Relaxed structures: GaN

The outermost plane of Ga on both faces of a (110) film of GaN was replaced by B, Al or In. The film has 10 atoms in its cell. They relaxed, at the in-plane lattice that an earlier step gave it.

A (110) film of GaN, about 8 Å thick, relaxed in PBE (VASP):
10
Lattice="4.5493 0 0 0 3.2168 0 0 0 19.4335" pbc="T T F"
N 3.362 0 6.465
Ga 2.456 1.608 6.704
Ga 4.511 0 8.063
N 1.078 1.608 8.092
N 3.379 0 9.717
Ga 2.238 1.608 9.717
N 1.078 1.608 11.341
Ga 4.511 0 11.371
Ga 2.456 1.608 12.73
N 3.362 0 12.968

A (110) film of GaN, about 8 Å thick, with B for the outermost Ga, relaxed in PBE (VASP):
10
Lattice="4.5493 0 0 0 3.2168 0 0 0 19.5022" pbc="T T F"
N 3.01 0 6.891
B 2.399 1.608 7.154
Ga 0.044 0 8.014
N 1.216 1.608 8.035
N 3.571 0 9.751
Ga 2.426 1.608 9.751
Ga 0.044 0 11.488
N 1.216 1.608 11.467
B 2.399 1.608 12.349
N 3.01 0 12.611

A (110) film of GaN, about 8 Å thick, with Al for the outermost Ga, relaxed in PBE (VASP):
10
Lattice="4.5493 0 0 0 3.2168 0 0 0 19.5022" pbc="T T F"
N 3.27 0 6.585
Al 2.472 1.608 6.803
Ga 4.531 0 8.088
N 1.111 1.608 8.103
N 3.408 0 9.751
Ga 2.256 1.608 9.751
Ga 4.531 0 11.414
N 1.111 1.608 11.399
Al 2.472 1.608 12.699
N 3.27 0 12.917

A (110) film of GaN, about 8 Å thick, with In for the outermost Ga, relaxed in PBE (VASP):
10
Lattice="4.5493 0 0 0 3.2168 0 0 0 19.5022" pbc="T T F"
N 3.643 0 6.315
In 2.344 1.608 6.462
Ga 4.459 0 8.112
N 1.018 1.608 8.175
N 3.314 0 9.751
Ga 2.19 1.608 9.751
N 1.018 1.608 11.328
Ga 4.459 0 11.391
In 2.344 1.608 13.04
N 3.643 0 13.187
